Ti3NbCo4Ni2Al2 (Cm)

This crystal was derived from Ti2Co2NiAl (Cmmm; itself made from TiCo by substitution) by replacing 25% of the Ti by Nb in an ordered pattern.

Structure relaxed by r2SCAN in our DFT code. Also run on that structure: LDA (VASP). Relaxed separately: PBEsol (our DFT code).

Computing times, on virtual CPUs of a shared AMD EPYC server
Method | k-points | One run
r2SCAN (our DFT code) | 6×6×5 | 2.3 min on 1 CPU
PBEsol (our DFT code) | 6×6×5 | 81 s on 1 CPU
LDA (VASP) | 6×6×5 | not given
One run is the wall time to compute the 12-atom cell from scratch, at fixed geometry with those k-points, plus any analysis of its bands, orbitals and charges, which differs between methods.

The properties listed below are for a state with no moment on Co or Ni. The density of states is a broadened average over interpolated bands, and can be 20% or more from the value at the Fermi level itself.

data_Ti3NbCo4Ni2Al2
_symmetry_space_group_name_H-M 'Cm'
_symmetry_Int_Tables_number 8
_cell_length_a 8.33
_cell_length_b 5.742
_cell_length_c 6.793
_cell_angle_alpha 90
_cell_angle_beta 108.39
_cell_angle_gamma 90
loop_
_atom_site_label
_atom_site_fract_x
_atom_site_fract_y
_atom_site_fract_z
Al1 0.2401 0 0.0025
Al2 0.7423 0 0.0022
Nb1 0.4249 0 0.675
Ti1 0.9253 0 0.6752
Ti2 0.0836 0 0.3259
Ti3 0.5874 0 0.324
Co1 0.3445 0.2492 0.3478
Co2 0.1706 0.252 0.6416
Ni1 0.4831 0.2508 0.0082

Property | Method and value
Formation energy (eV/atom) | r2SCAN gives −0.342, PBEsol gives −0.423
Volume per atom (Å³) | r2SCAN gives 12.85, PBEsol gives 12.68
Bulk modulus (GPa) | PBEsol gives 185
Density of states within 0.4 eV of E_F (states/eV per atom) | r2SCAN gives 0.78, PBEsol gives 0.88, LDA gives 0.88
Shear modulus (GPa) | PBEsol gives 60
Debye temperature from elasticity (K) | PBEsol gives 421

It has no band gap in r2SCAN, and the states at the Fermi level are mainly Co d and Ti d. The machine-learned potential SevenNet-l3i5 has no result, as it relaxes the crystal to another structure.

At 0 K, r2SCAN finds no imaginary vibration at the zone centre.